Computed properties of TiTa2Al2 (P4/mbm)

This crystal was built from TiMo2Al2 (P4/mbm) by replacing Mo by Ta.

How was it computed?
We optimised the atoms and lattice with plane-wave r2SCAN in our DFT code, keeping the symmetry. For comparison we relaxed it with the hybrid HSE06 (our DFT code), PBEsol (our DFT code) and the hybrid HSEsol+SOC (our DFT code).

Computing times, on virtual CPUs of a shared Intel Xeon server
Method | k-points | One run
r2SCAN (our DFT code) | 5×5×10 | 78 s on 1 CPU
PBEsol (our DFT code) | 5×5×10 | 42 s on 1 CPU
SCAN (VASP) | 5×5×10 | not given
mBEEF (VASP) | 5×5×10 | not given
HSE06 (our DFT code) | 5×5×10 | 59 s on 6 CPUs
HSEsol+SOC (our DFT code) | 5×5×10 | 7.1 min on 16 CPUs
One run is the wall time to compute the 10-atom cell from scratch, at fixed geometry with those k-points, plus any analysis of its bands, orbitals and charges, which differs between methods.

HSE06 tends to make a metal's bands too wide and its moments too large, so a GGA is often nearer to measurement. HSEsol+SOC tends to make a metal's bands too wide and its moments too large, so a GGA is often nearer to measurement. HSEsol is HSE06's screened hybrid on PBEsol in place of PBE. The density of states is a broadened average over interpolated bands, and can be 20% or more from the value at the Fermi level itself.

What does the calculation predict?
Property | Method and value
Formation energy (eV/atom) | r2SCAN gives −0.252, HSE06 gives −0.281, PBEsol gives −0.182
Volume per atom (Å³) | r2SCAN gives 16.76, HSE06 gives 16.68, PBEsol gives 16.54, HSEsol+SOC gives 16.37
Bulk modulus (GPa) | PBEsol gives 161
Density of states at E_F (states/eV per atom) | r2SCAN gives 0.58, HSE06 gives 0.43, PBEsol gives 0.67, HSEsol+SOC gives 0.42
Shear modulus (GPa) | PBEsol gives 104
Debye temperature from elasticity (K) | PBEsol gives 433
Highest phonon at Γ (cm⁻¹) | HSE06 gives 482, PBEsol gives 476

It has no band gap in r2SCAN, and the states at the Fermi level are mainly Ta d and Ti d. It has none in HSE06 or HSEsol+SOC either.

What is known of its stability?
At 0 K, PBEsol finds an imaginary vibration in a supercell of 160 atoms, which may only come from too few k-points, though HSE06 finds no imaginary vibration at the zone centre.

Where are the atoms?
The crystal is tetragonal (P4/mbm). Its primitive cell in fractional coordinates:
a, b, c = 6.969, 6.969, 3.451 Å; α, β, γ = 90°, 90°, 90°
Al 0.3737 0.8737 0
Al 0.6263 0.1263 0
Al 0.1263 0.3737 0
Al 0.8737 0.6263 0
Ti 0 0 0
Ti 0.5 0.5 0
Ta 0.1729 0.6729 0.5
Ta 0.8271 0.3271 0.5
Ta 0.3271 0.1729 0.5
Ta 0.6729 0.8271 0.5